Crystal record: Sc3Zr (P21/m)

The starting structure is a calculated one from the Alexandria database (agm003296115).

How was it computed?
Structure relaxed by r2SCAN in the program VASP. Also run on that structure: the hybrid HSE06 (VASP). Relaxed separately: PBEsol (GPAW) and the machine-learned potential PET-MAD-S 1.6.

Computing times, on virtual CPUs of a shared Intel Xeon server
Method | k-points | One run
r2SCAN (VASP) | 5×11×5 | not given
r2SCAN (GPAW) | 5×11×5 | 18 min on 8 CPUs
PBEsol (GPAW) | 5×11×5 | 5.6 min on 8 CPUs
r2SCAN-L (VASP) | 5×11×5 | not given
HSE06 (VASP) | 4×10×4 | not given
PET-MAD-S 1.6 | n/a | under 1 s on 1 CPU
One run is the wall time to compute the 8-atom cell from scratch, at fixed geometry with those k-points, plus any analysis of its bands, orbitals and charges, which differs between methods. HSE06 (VASP) takes its exact exchange from every second k-point along each axis.

HSE06 tends to make a metal's bands too wide and its moments too large, so a GGA is often nearer to measurement. The density of states is a broadened average over interpolated bands, and can be 20% or more from the value at the Fermi level itself.

What does the calculation predict?
Property | r2SCAN | HSE06 | PBEsol | PET-MAD-S 1.6
Formation energy (eV/atom) | −0.007 | n/a | −0.006 | −0.028
Volume per atom (Å³) | 24.46 | n/a | 23.18 | 24.54
Bulk modulus (GPa) | n/a | n/a | n/a | 53
Density of states at E_F (states/eV per atom) | 1.67 | 1.10 | 1.71 | n/a

It has no band gap in r2SCAN, and the states at the Fermi level are mainly Sc d. It has none in HSE06 either.

What is known of its stability?
At 0 K, PET-MAD-S 1.6 finds no imaginary vibration in a supercell of 32 atoms.

Where are the atoms?
data_Sc3Zr
_symmetry_space_group_name_H-M 'P21/m'
_symmetry_Int_Tables_number 11
_cell_length_a 7.702
_cell_length_b 3.295
_cell_length_c 7.754
_cell_angle_alpha 90
_cell_angle_beta 96.09
_cell_angle_gamma 90
loop_
_atom_site_label
_atom_site_fract_x
_atom_site_fract_y
_atom_site_fract_z
Sc1 0.0803 0.75 0.1634
Sc2 0.8302 0.25 0.4136
Sc3 0.4174 0.25 0.3263
Zr1 0.6618 0.75 0.0845